Relaxed structures: ZnSiP2

Films of ZnSiP2 with (11-20) faces were cut to different thicknesses. Each has the bulk's composition, and bare surfaces. Indices refer to the conventional cell of the ordered crystal (R3m). The in-plane lattice was held at the bulk's, and all atoms relaxed.

The (11-20) surface of ZnSiP2 (R3m), 3.8 Å film, relaxed in PBEsol (GPAW):
8
Lattice="6.5094 -0.0027 0 -2.187 6.1624 0 0 0 14.9005" pbc="T T F"
P 5.236 0.884 6.091
P 0.935 3.986 6.585
Si 1.368 6.124 7.089
Zn 5.441 2.864 7.262
Zn 4.348 5.946 7.638
Si 2.461 3.043 7.811
P 2.029 0.905 8.315
P 4.142 3.965 8.809

The (11-20) surface of ZnSiP2 (R3m), 5.7 Å film, relaxed in PBEsol (GPAW):
12
Lattice="6.5094 -0.0027 0 -2.187 6.1624 0 0 0 16.801" pbc="T T F"
P 5.368 0.729 6.165
P 1.092 3.898 6.471
Zn -1.012 2.91 6.876
Si 1.395 6.038 7.046
Zn 6.154 0.14 8.401
P 2.008 0.892 8.401
Si 2.084 3.249 8.401
P 4.177 3.986 8.401
Si 1.395 6.038 9.755
Zn -1.012 2.91 9.925
P 1.092 3.898 10.33
P 5.368 0.729 10.636

The (11-20) surface of ZnSiP2 (R3m), 7.6 Å film, relaxed in PBEsol (GPAW):
16
Lattice="6.5094 -0.0027 0 -2.187 6.1624 0 0 0 18.7015" pbc="T T F"
P 5.348 0.747 6.016
P 1.104 3.881 6.576
Zn 5.489 2.845 6.973
Si 1.441 6.062 6.975
Zn 6.264 0.065 8.167
P 2.081 0.827 8.376
Si 2.178 3.182 8.414
P 4.242 3.944 8.522
P 5.336 0.863 10.179
Si 3.272 0.101 10.288
P 0.988 3.908 10.326
Zn 5.171 3.146 10.534
Si 2.534 2.98 11.727
Zn 4.395 5.926 11.728
P 2.197 0.8 12.126
P 4.255 3.828 12.685
